Relaxed structures: PbZrO3

The crystal structure of PbZrO3 was changed from P4mm to Pmmm, Pm-3m or I4/m. The composition was held, and the atoms and the lattice relaxed within each structure's symmetry.

PbZrO3 (I4/m), relaxed in PBE (GPAW):
{"group": "I4/m", "cell": {"a": 13.391, "c": 3.984}, "sites": [["O", "8h", 0.0235, 0.6021, 0.5], ["O", "8h", 0.0549, 0.2402, 0], ["O", "8h", 0.1653, 0.7129, 0], ["Pb", "8h", 0.1474, 0.1812, 0.5], ["Zr", "8h", 0.0334, 0.6458, 0]]}
